Relaxed structures: TiPt4

The outermost plane of Pt on both faces of a (001) film of TiPt4 was replaced by Ni, Ir or Au. The film has 20 atoms in its cell. They relaxed, at the in-plane lattice that an earlier step gave it.

A (001) film of TiPt4, about 14 Å thick (on the ordered crystal's own axes), relaxed in PBEsol:
20
Lattice="5.4513 0 0 0 3.9605 0 0 0 25.3333" pbc="T T F"
Pt 0.04 1.98 6.507
Pt 2.685 1.98 6.507
Ti 1.363 0 7.652
Pt 4.089 0 7.858
Pt 2.735 1.98 9.159
Pt 5.442 1.98 9.159
Pt 1.363 0 10.475
Ti 4.089 0 10.689
Pt 0.009 1.98 11.801
Pt 2.717 1.98 11.801
Pt 0.009 0 13.532
Pt 2.717 0 13.532
Ti 4.089 1.98 14.644
Pt 1.363 1.98 14.858
Pt 2.735 0 16.174
Pt 5.442 0 16.174
Pt 4.089 1.98 17.475
Ti 1.363 1.98 17.681
Pt 0.04 0 18.826
Pt 2.685 0 18.826

A (001) film of TiPt4, about 14 Å thick (on the ordered crystal's own axes), with Ni for the outermost Pt, relaxed in PBEsol:
20
Lattice="5.4513 0 0 0 3.9605 0 0 0 25.3197" pbc="T T F"
Ni 0.103 1.98 6.691
Ni 2.623 1.98 6.691
Pt 4.089 0 7.729
Ti 1.363 0 7.78
Pt 2.735 1.98 9.129
Pt 5.442 1.98 9.129
Pt 1.363 0 10.499
Ti 4.089 0 10.652
Pt 0.004 1.98 11.797
Pt 2.722 1.98 11.797
Pt 0.004 0 13.523
Pt 2.722 0 13.523
Ti 4.089 1.98 14.668
Pt 1.363 1.98 14.821
Pt 2.735 0 16.19
Pt 5.442 0 16.19
Ti 1.363 1.98 17.54
Pt 4.089 1.98 17.591
Ni 0.103 0 18.629
Ni 2.623 0 18.629

A (001) film of TiPt4, about 14 Å thick (on the ordered crystal's own axes), with Ir for the outermost Pt, relaxed in PBEsol:
20
Lattice="5.4513 0 0 0 3.9605 0 0 0 25.3197" pbc="T T F"
Ir 0.078 1.98 6.548
Ir 2.648 1.98 6.548
Ti 1.363 0 7.666
Pt 4.089 0 7.766
Pt 2.737 1.98 9.149
Pt 5.44 1.98 9.149
Pt 1.363 0 10.482
Ti 4.089 0 10.657
Pt 0.006 1.98 11.792
Pt 2.719 1.98 11.792
Pt 0.006 0 13.528
Pt 2.719 0 13.528
Ti 4.089 1.98 14.662
Pt 1.363 1.98 14.837
Pt 2.737 0 16.171
Pt 5.44 0 16.171
Pt 4.089 1.98 17.554
Ti 1.363 1.98 17.654
Ir 0.078 0 18.772
Ir 2.648 0 18.772

A (001) film of TiPt4, about 14 Å thick (on the ordered crystal's own axes), with Au for the outermost Pt, relaxed in PBEsol:
20
Lattice="5.4513 0 0 0 3.9605 0 0 0 25.3197" pbc="T T F"
Au 0.022 1.98 6.325
Au 2.703 1.98 6.325
Ti 1.363 0 7.784
Pt 4.089 0 7.839
Pt 0.003 1.98 9.106
Pt 2.722 1.98 9.106
Pt 1.363 0 10.465
Ti 4.089 0 10.706
Pt 0.01 1.98 11.787
Pt 2.716 1.98 11.787
Pt 0.01 0 13.533
Pt 2.716 0 13.533
Ti 4.089 1.98 14.614
Pt 1.363 1.98 14.854
Pt 0.003 0 16.214
Pt 2.722 0 16.214
Ti 1.363 1.98 17.536
Pt 4.089 1.98 17.481
Au 0.022 0 18.995
Au 2.703 0 18.995
